Tetragonal PI5 from first principles

The starting structure is that of AsCl5 (Pmmn), with As replaced by P and Cl replaced by I.

The geometry is from r2SCAN+D3(BJ) (VASP, 450 eV cutoff) under symmetry constraints. Single-point runs followed with the hybrid HSE06+D3(BJ) (VASP) and LDA (VASP). Values from rev-vdW-DF2 (Quantum ESPRESSO) follow a separate relaxation.

Computing times, on virtual CPUs of a shared AMD EPYC server
Method | k-points | One run
r2SCAN+D3(BJ) (VASP) | 4×4×5 | not given
r2SCAN+D3(BJ) (GPAW) | 4×4×5 | 9.7 min on 8 CPUs
rev-vdW-DF2 (Quantum ESPRESSO) | 4×4×5 | not given
LDA (VASP) | 4×4×5 | not given
r2SCAN+rVV10 (VASP) | 4×4×5 | not given
v2-sregTM (VASP) | 4×4×5 | not given
HSEsol (VASP) | 2×2×3 | not given
HSE06+D3(BJ) (VASP) | 4×4×6 | not given
One run is the wall time to compute the 12-atom cell from scratch, at fixed geometry with those k-points, plus any analysis of its bands, orbitals and charges, which differs between methods. HSE06+D3(BJ) (VASP) takes its exact exchange from every second k-point along each axis.

The formation energy's elemental references include the I2 molecule and orthorhombic P. HSE06+D3(BJ) tends to make a metal's bands too wide and its moments too large, so a GGA is often nearer to measurement. The density of states is a broadened average over interpolated bands, and can be 20% or more from the value at the Fermi level itself.

The crystal is tetragonal (P4/nmm). Its primitive cell in fractional coordinates:
a, b, c = 8.328, 8.328, 6.915 Å; α, β, γ = 90°, 90°, 90°
P 0 0.5 0.8375
P 0.5 0 0.1625
I 0 0.1864 0.7477
I 0 0.8136 0.7477
I 0.1864 0 0.2523
I 0.8136 0 0.2523
I 0.6864 0.5 0.7477
I 0.3136 0.5 0.7477
I 0.5 0 0.812
I 0 0.5 0.188
I 0.5 0.6864 0.2523
I 0.5 0.3136 0.2523

Property | Method and value
Formation energy (eV/atom) | r2SCAN+D3(BJ) gives −0.183, rev-vdW-DF2 gives −0.264
Volume per atom (Å³) | r2SCAN+D3(BJ) gives 39.97, rev-vdW-DF2 gives 38.65
Density of states within 0.4 eV of E_F (states/eV per atom) | r2SCAN+D3(BJ) gives 0.66, HSE06+D3(BJ) gives 0.45, rev-vdW-DF2 gives 0.77, LDA gives 0.75

It has no band gap in r2SCAN+D3(BJ), and the states at the Fermi level are mainly I p. It has none in HSE06+D3(BJ) either. With 5×5×6 k-points in place of 4×4×5, r2SCAN+D3(BJ) gives a density of states within 0.4 eV of E_F of 0.57 states/eV per atom.